Relaxed structures: PtAl2

One point defect at a time was put into PtAl2: Al vacancy; Pt vacancy; Al-on-Pt antisite. The perfect cell has 24 atoms. Its lattice was held, and the atoms relaxed.

A neutral Al vacancy in PtAl2 (Fm-3m), 24-atom cell, relaxed in PBEsol (GPAW):
{"group": "F-43m", "cell": {"a": 11.809}, "sites": [["Al", "4b", 0, 0, 0.5], ["Al", "4c", 0.25, 0.25, 0.25], ["Al", "4d", 0.25, 0.25, 0.75], ["Al", "24f", 0, 0, 0.2467], ["Al", "24g", 0.0023, 0.25, 0.75], ["Pt", "16e", 0.1249, 0.1249, 0.6249], ["Pt", "16e", 0.1278, 0.1278, 0.1278]]}

A neutral Pt vacancy in PtAl2 (Fm-3m), 24-atom cell, relaxed in PBEsol (GPAW):
{"group": "Fm-3m", "cell": {"a": 11.809}, "sites": [["Al", "32f", 0.1244, 0.1244, 0.3756], ["Al", "32f", 0.1261, 0.1261, 0.1261], ["Pt", "4b", 0, 0, 0.5], ["Pt", "24d", 0, 0.25, 0.25]]}

A neutral Al-on-Pt antisite in PtAl2 (Fm-3m), 24-atom cell, relaxed in PBEsol (GPAW):
{"group": "Fm-3m", "cell": {"a": 11.809}, "sites": [["Al", "4a", 0, 0, 0], ["Al", "32f", 0.1243, 0.1243, 0.3757], ["Al", "32f", 0.1293, 0.1293, 0.1293], ["Pt", "4b", 0, 0, 0.5], ["Pt", "24d", 0, 0.25, 0.25]]}
